BaPbN2C2S2Cl2 (Pm)

BaPbN2C2S2Cl2 was built from BaNCSCl (P21/m) by replacing 50% of the Ba by Pb in an ordered pattern.

How was it computed?
Quantum ESPRESSO relaxed the cell in rev-vdW-DF2, with GBRV 1.5 ultrasoft PBE pseudopotentials, cutoffs of 40 Ry for the orbitals and 320 Ry for the density, and Gaussian smearing of 0.02 eV. That geometry also served for the hybrid HSE06 (VASP) and LAK (VASP).

Computing times, on virtual CPUs of a shared server
Method | k-points | One run
rev-vdW-DF2 (Quantum ESPRESSO) | 4×6×3 | 2.7 min on 8 CPUs
LAK (VASP) | 4×6×3 | not given
HSE06 (VASP) | 3×3×2 | not given
One run is the wall time to compute the 10-atom cell from scratch, at fixed geometry with those k-points, plus any analysis of its bands, orbitals and charges, which differs between methods.

The HSE06 k-mesh misses a band edge, which was reached by a step of 0.37 eV along the rev-vdW-DF2 bands. Spin-orbit coupling is left out of the properties listed below, though the crystal holds Pb. The formation energy's elemental references include diamond-cubic C and the S8 molecule.

Where are the atoms?
The crystal is monoclinic (Pm). Its primitive cell in POSCAR format:
BaPbN2C2S2Cl2
1.0
5.7968 0 -0.0623
0 4.4602 0
-1.4153 0 8.4214
C N S Cl Pb Ba
2 2 2 2 1 1
Direct
0.3942 0.25 0.8434
0.6035 0.75 0.147
0.5866 0.25 0.8131
0.4163 0.75 0.1853
0.8611 0.75 0.0943
0.1302 0.25 0.8874
0.7484 0.25 0.4609
0.2583 0.75 0.5619
0.7953 0.75 0.7025
0.2062 0.25 0.3043

What does the calculation predict?
Band gap (eV): rev-vdW-DF2 gives 2.80, HSE06 gives 3.82, LAK gives 3.42
Formation energy (eV/atom): rev-vdW-DF2 gives −0.815
Volume per atom (Å³): rev-vdW-DF2 gives 21.73

In rev-vdW-DF2 the gap is indirect; the valence edge is mainly S p and N p.

What is known of its stability?
Its rev-vdW-DF2 energy of mixing from BaNCSCl and PbNCSCl in the P21/m structure is +7 meV/atom.